Relaxed structures: SrC2

One point defect at a time was put into SrC2: C vacancy; Sr vacancy; Sr interstitial. The perfect cell has 24 atoms. Its lattice was held, and the atoms relaxed.

A neutral C vacancy in SrC2 (C2/c), 24-atom cell, spin-polarized, relaxed in r2SCAN (VASP):
23
Lattice="-2.1394 4.4608 -6.7153 2.1394 4.4608 6.7153 5.576 0 -6.7776" pbc="T T T"
C 3.565 3.75 -11.558
C 4.641 1.568 -8.295
C 4.601 5.989 -8.283
Sr 3.593 3.637 -6.787
Sr -0.174 5.217 -6.749
C 2.575 1.557 -5.315
C 2.582 6.034 -5.273
C 5.715 3.786 -4.889
C 1.888 5.078 -4.849
Sr 4.631 1.339 -3.371
Sr 4.644 5.896 -3.373
Sr 0.828 3.024 -3.35
Sr 0.877 7.476 -3.334
C 3.644 3.832 -1.855
C -0.13 5.124 -1.839
C 3.307 7.79 -1.706
C 2.966 2.821 -1.551
Sr 5.782 3.628 -0.057
Sr 1.978 5.31 -0.034
C 0.906 7.362 1.435
C 0.895 2.866 1.483
C 4.035 5.094 1.909
C 1.969 5.084 4.888

A neutral C vacancy in SrC2 (C2/c), 24-atom cell, spin-polarized, relaxed in PBE (VASP):
23
Lattice="-2.2462 4.4358 -6.7212 2.2462 4.4358 6.7212 5.6494 0 -6.7183" pbc="T T T"
C 3.515 3.722 -11.552
C 4.646 1.548 -8.298
C 4.582 5.914 -8.293
Sr 3.602 3.616 -6.76
Sr -0.229 5.193 -6.733
C 2.626 1.535 -5.266
C 2.635 5.989 -5.208
C 5.751 3.732 -4.877
C 1.855 5.061 -4.859
Sr 4.697 1.35 -3.35
Sr 0.81 3.016 -3.328
Sr 4.719 5.857 -3.333
Sr 0.888 7.434 -3.306
C 3.757 3.793 -1.777
C -0.092 5.138 -1.773
C 3.37 7.744 -1.672
C 2.979 2.822 -1.567
Sr 5.926 3.598 -0.016
Sr 2.039 5.265 0.006
C 0.986 2.883 1.533
C 0.975 7.329 1.486
C 4.111 5.079 1.921
C 2.089 5.067 4.953

A neutral Sr interstitial in SrC2 (C2/c), 24-atom cell, relaxed in r2SCAN (VASP):
25
Lattice="-2.1394 4.4608 -6.7153 2.1394 4.4608 6.7153 5.576 0 -6.7776" pbc="T T T"
C 3.815 3.635 -11.639
C 1.924 4.029 -8.479
C 4.818 6.18 -8.186
C 4.337 1.607 -7.9
Sr 4.023 4.071 -6.82
Sr -0.26 5.422 -6.823
Sr 1.685 2.272 -6.708
C 2.521 5.89 -5.193
C 1.973 4.755 -5.143
C 5.706 3.761 -4.678
C 2.551 0.975 -4.547
Sr 4.871 1.413 -3.384
Sr 4.712 5.949 -3.424
Sr 0.808 3.044 -3.285
Sr 0.65 7.579 -3.327
C 2.972 8.017 -2.167
C -0.186 5.231 -2.032
C 3.547 4.238 -1.569
C 2.999 3.102 -1.518
Sr 5.779 3.573 0.112
Sr 1.499 4.919 0.109
C 1.187 7.386 1.188
C 0.703 2.813 1.477
C 3.6 4.961 1.766
C 1.707 5.356 4.928

A neutral Sr interstitial in SrC2 (C2/c), 24-atom cell, relaxed in PBE (VASP):
25
Lattice="-2.2462 4.4358 -6.7212 2.2462 4.4358 6.7212 5.6494 0 -6.7183" pbc="T T T"
C 3.783 3.581 -11.621
C 1.904 3.989 -8.465
C 4.834 6.142 -8.135
C 4.301 1.558 -7.857
Sr 4.071 4.02 -6.788
Sr -0.301 5.399 -6.823
Sr 1.674 2.253 -6.687
C 1.983 4.716 -5.156
C 2.565 5.843 -5.127
C 5.792 3.739 -4.624
C 2.574 0.939 -4.524
Sr 4.936 1.391 -3.368
Sr 4.778 5.909 -3.378
Sr 0.815 3.033 -3.274
Sr 0.658 7.551 -3.284
C 3.02 8.003 -2.128
C -0.199 5.204 -2.028
C 3.028 3.1 -1.525
C 3.61 4.226 -1.496
Sr 1.522 4.923 0.136
Sr 5.895 3.544 0.171
C 1.293 7.385 1.204
C 0.76 2.8 1.483
C 3.69 4.953 1.813
C 1.81 5.36 4.969
